Relaxed structures: Pb2ZrTiO6

In Pb2ZrTiO6, one Zr atom in 4 was replaced by Nb or Bi. All runs used one cell of 40 atoms, in which the atoms and the lattice relaxed.

Nb substituting for Zr in Pb2ZrTiO6 (P4mm), 1 in 4, spin-polarized, relaxed in PBEsol (VASP):
{"group": "I4mm", "cell": {"a": 7.998, "c": 16.589}, "sites": [["Nb", "2a", 0, 0, 0.391], ["O", "2a", 0, 0, 0.0124], ["O", "2a", 0, 0, 0.253], ["O", "2a", 0, 0, 0.5025], ["O", "2a", 0, 0, 0.7498], ["O", "4b", 0, 0.5, 0.011], ["O", "4b", 0, 0.5, 0.2505], ["O", "8d", 0, 0.2426, 0.3709], ["O", "8d", 0, 0.2485, 0.6272], ["O", "8d", 0, 0.2498, 0.1294], ["O", "8d", 0, 0.2504, 0.8661], ["Pb", "8c", 0.2471, 0.2471, 0.0386], ["Pb", "8c", 0.2482, 0.2482, 0.7687], ["Ti", "2a", 0, 0, 0.1435], ["Ti", "2a", 0, 0, 0.6423], ["Ti", "4b", 0, 0.5, 0.1411], ["Zr", "2a", 0, 0, 0.8931], ["Zr", "4b", 0, 0.5, 0.392]]}

Bi substituting for Zr in Pb2ZrTiO6 (P4mm), 1 in 4, spin-polarized, relaxed in PBEsol (VASP):
{"group": "I4mm", "cell": {"a": 7.972, "c": 17.315}, "sites": [["Bi", "2a", 0, 0, 0.3984], ["O", "2a", 0, 0, 0.0095], ["O", "2a", 0, 0, 0.2432], ["O", "2a", 0, 0, 0.521], ["O", "2a", 0, 0, 0.7471], ["O", "4b", 0, 0.5, 0.0092], ["O", "4b", 0, 0.5, 0.2458], ["O", "8d", 0, 0.2498, 0.866], ["O", "8d", 0, 0.2505, 0.1263], ["O", "8d", 0, 0.251, 0.6293], ["O", "8d", 0, 0.2564, 0.3598], ["Pb", "8c", 0.2469, 0.2469, 0.7735], ["Pb", "8c", 0.2495, 0.2495, 0.042], ["Ti", "2a", 0, 0, 0.1425], ["Ti", "2a", 0, 0, 0.6443], ["Ti", "4b", 0, 0.5, 0.1443], ["Zr", "2a", 0, 0, 0.8961], ["Zr", "4b", 0, 0.5, 0.3961]]}
